Relaxed structures: MgPt4PdSb

One point defect at a time was put into MgPt4PdSb: Mg vacancy; Sb-on-Pd antisite; Sb-on-Pt antisite. The perfect cell has 28 atoms. Its lattice was held, and the atoms relaxed.

A neutral Mg vacancy in MgPt4PdSb (P4/mmm), 28-atom cell, relaxed in r2SCAN:
{"group": "I4/mmm", "cell": {"a": 7.921, "c": 15.082}, "sites": [["Mg", "2b", 0, 0, 0.5], ["Mg", "4c", 0, 0.5, 0], ["Pd", "8h", 0.245, 0.245, 0], ["Pt", "16n", 0, 0.2454, 0.1297], ["Pt", "16n", 0, 0.2513, 0.3705], ["Sb", "8f", 0.25, 0.25, 0.25]]}

A neutral Mg vacancy in MgPt4PdSb (P4/mmm), 28-atom cell, relaxed in PBEsol:
{"group": "I4/mmm", "cell": {"a": 7.864, "c": 15.079}, "sites": [["Mg", "2b", 0, 0, 0.5], ["Mg", "4c", 0, 0.5, 0], ["Pd", "8h", 0.2451, 0.2451, 0], ["Pt", "16n", 0, 0.2449, 0.1287], ["Pt", "16n", 0, 0.2515, 0.3709], ["Sb", "8f", 0.25, 0.25, 0.25]]}

A neutral Sb-on-Pd antisite in MgPt4PdSb (P4/mmm), 28-atom cell, relaxed in r2SCAN:
{"group": "I4/mmm", "cell": {"a": 7.921, "c": 15.082}, "sites": [["Mg", "8h", 0.2361, 0.2361, 0], ["Pd", "2a", 0, 0, 0], ["Pd", "4c", 0, 0.5, 0], ["Pt", "16n", 0, 0.25, 0.1325], ["Pt", "16n", 0, 0.2515, 0.373], ["Sb", "2b", 0, 0, 0.5], ["Sb", "4d", 0, 0.5, 0.25], ["Sb", "4e", 0, 0, 0.251]]}

A neutral Sb-on-Pd antisite in MgPt4PdSb (P4/mmm), 28-atom cell, relaxed in PBEsol:
{"group": "I4/mmm", "cell": {"a": 7.864, "c": 15.079}, "sites": [["Mg", "8h", 0.2366, 0.2366, 0], ["Pd", "2a", 0, 0, 0], ["Pd", "4c", 0, 0.5, 0], ["Pt", "16n", 0, 0.2499, 0.1321], ["Pt", "16n", 0, 0.2518, 0.3731], ["Sb", "2b", 0, 0, 0.5], ["Sb", "4d", 0, 0.5, 0.25], ["Sb", "4e", 0, 0, 0.2513]]}

A neutral Sb-on-Pt antisite in MgPt4PdSb (P4/mmm), 28-atom cell, relaxed in r2SCAN:
28
Lattice="0 7.9209 0 -7.9209 0 0 3.9604 3.9604 7.5409" pbc="T T T"
Mg -3.96 3.973 0.012
Pd -5.893 5.941 0.03
Pd -2.028 5.941 0.03
Mg -3.96 7.908 0.012
Sb 0 1.98 1.797
Pt -3.96 1.98 1.924
Pt -5.967 3.941 1.982
Pt -1.953 3.941 1.982
Pt -3.96 5.941 2.017
Pt 0 5.941 1.957
Pt -5.967 7.941 1.982
Pt -1.953 7.941 1.982
Sb -1.953 5.941 3.782
Sb 1.953 5.941 3.782
Sb -5.794 9.901 3.864
Sb -2.127 9.901 3.864
Pt -3.96 5.941 5.534
Pt 0 9.901 5.531
Pt -1.957 3.968 5.591
Pt 1.957 3.968 5.591
Pt 0 5.941 5.601
Pt -1.957 7.913 5.591
Pt 1.957 7.913 5.591
Pt -3.96 9.901 5.659
Mg -3.96 8.035 7.429
Mg -3.96 11.767 7.429
Pd -2.019 5.941 7.513
Pd 2.019 5.941 7.513

A neutral Sb-on-Pt antisite in MgPt4PdSb (P4/mmm), 28-atom cell, relaxed in PBEsol:
28
Lattice="0 7.8636 0 -7.8636 0 0 3.9318 3.9318 7.5394" pbc="T T T"
Mg -3.932 3.948 0.006
Pd -5.847 5.898 0.028
Pd -2.017 5.898 0.028
Mg -3.932 7.847 0.006
Sb 0 1.966 1.822
Pt -3.932 1.966 1.904
Pt 0 5.898 1.944
Pt -5.918 3.914 1.975
Pt -1.945 3.914 1.975
Pt -3.932 5.898 2.017
Pt -5.918 7.882 1.975
Pt -1.945 7.882 1.975
Sb -1.933 5.898 3.78
Sb 1.933 5.898 3.78
Sb -5.733 9.829 3.859
Sb -2.13 9.829 3.859
Pt -3.932 5.898 5.536
Pt 0 9.829 5.518
Pt -1.945 3.939 5.594
Pt 1.945 3.939 5.594
Pt 0 5.898 5.607
Pt -1.945 7.856 5.594
Pt 1.945 7.856 5.594
Pt -3.932 9.829 5.678
Mg -3.932 7.963 7.438
Mg -3.932 11.696 7.438
Pd -2.007 5.898 7.512
Pd 2.007 5.898 7.512
